BiSb3W2O12 (Cm)

This crystal was derived from Bi2WO6 (C2/m) by replacing 75% of the Bi by Sb in an ordered pattern.

The geometry is from PBEsol (VASP, 520 eV cutoff) under symmetry constraints. Single-point runs followed with the hybrid HSE06 (VASP). Values from the machine-learned potential PET-OMAD-S follow a separate relaxation.

Computing times, on virtual CPUs of a shared Intel Xeon server
Method | k-points | One run
PBEsol (VASP) | 6×3×6 | 3.3 min on 4 CPUs
r2SCAN (VASP) | 6×3×6 | 3.9 min on 6 CPUs
HSE06 (VASP) | 3×2×3 | 11 min on 16 CPUs
PET-OMAD-S | n/a | under 1 s on 1 CPU
One run is the wall time to compute the 18-atom cell from scratch, at fixed geometry with those k-points, plus any analysis of its bands, orbitals and charges, which differs between methods.

A machine-learned potential finds that this structure, once disturbed, distorts and gains at least 40 meV per atom. Spin-orbit coupling is left out of the properties listed below, though the crystal holds Bi, Sb and W.

The crystal is monoclinic (Cm). Its primitive cell in extended XYZ format, in Å:
18
Lattice="0 3.7283 0 -1.8099 0 8.1232 8.136 -1.8641 -0.0652" pbc="T T T"
O -0.911 0 5.625
O 7.306 1.864 2.453
O 3.145 0 2.979
O 3.227 1.864 4.963
O 2.542 0 7.209
O 3.755 1.864 0.901
O 6 0 1.186
O 0.372 1.864 6.849
O 6.001 0 3.995
O 0.394 1.864 4.063
O 5.549 0 6.743
O 0.778 1.864 1.314
W 7.551 0 2.349
W -1.235 1.864 5.705
Sb 2.588 0 0.177
Sb 3.704 1.864 7.932
Sb 4.278 1.864 3.177
Bi 1.893 0 4.902

At 0 K, PET-OMAD-S finds it unstable, with imaginary vibration at the zone centre (down to 139i cm⁻¹).

Band gap (eV): PBEsol gives 1.44, HSE06 gives 2.38
Formation energy (eV/atom): PBEsol gives −1.716
Volume per atom (Å³): PBEsol gives 13.66, PET-OMAD-S gives 13.66
Harmonic-mean electron mass (m_e): PBEsol gives 1.012

In PBEsol the gap is indirect; the valence edge is mainly O p and Sb s; the conduction edge is mainly W d.